Crystal record: BaZnGa (Pnma)

The starting structure is a calculated one from the Alexandria database (agm002360631).

How was it computed?
The geometry is from r2SCAN (our DFT code, 500 eV cutoff) under symmetry constraints. Values from PBEsol (our DFT code) and the machine-learned potential PET-MAD-S 1.6 follow a separate relaxation.

Computing times, on virtual CPUs of a shared AMD EPYC server
Method | k-points | One run
r2SCAN (our DFT code) | 4×7×5 | 1.8 min on 1 CPU
r2SCAN (VASP) | 4×7×5 | not given
PBEsol (our DFT code) | 4×7×5 | 81 s on 1 CPU
r2SCAN+D4+SOC (our DFT code) | 4×7×5 | 84 s on 4 CPUs
HSE06 (our DFT code) | 4×7×5 | 51 s on 8 CPUs
PET-MAD-S 1.6 | n/a | under 1 s on 1 CPU
One run is the wall time to compute the 12-atom cell from scratch, at fixed geometry with those k-points, plus any analysis of its bands, orbitals and charges, which differs between methods.

The density of states is a broadened average over interpolated bands, and can be 20% or more from the value at the Fermi level itself.

Where are the atoms?
The crystal is orthorhombic (Pnma). Its primitive cell in extended XYZ format, in Å:
12
Lattice="8.1908 0 0 0 4.9651 0 0 0 7.5563" pbc="T T T"
Zn 2.728 1.241 6.867
Zn 5.463 3.724 0.689
Zn 1.368 3.724 3.089
Zn 6.823 1.241 4.467
Ga 1.405 1.241 4.489
Ga 6.786 3.724 3.067
Ga 2.69 3.724 0.711
Ga 5.5 1.241 6.845
Ba 0.031 1.241 1.385
Ba 8.16 3.724 6.171
Ba 4.064 3.724 5.163
Ba 4.127 1.241 2.393

What is known of its stability?
At 0 K, PBEsol finds no imaginary vibration at the zone centre.

What does the calculation predict?
Formation energy (eV/atom): r2SCAN gives −0.360, PBEsol gives −0.336, PET-MAD-S 1.6 gives −0.400
Volume per atom (Å³): r2SCAN gives 25.61, PBEsol gives 24.29, PET-MAD-S 1.6 gives 25.46
Bulk modulus (GPa): PBEsol gives 37, PET-MAD-S 1.6 gives 32
Density of states within 0.4 eV of E_F (states/eV per atom): r2SCAN gives 0.63, PBEsol gives 0.64

It has no band gap in r2SCAN. It has none in HSE06 either.

What has been measured?
A sample of this composition has been made, with a cell that fits I4/mmm (Jo et al., 2017).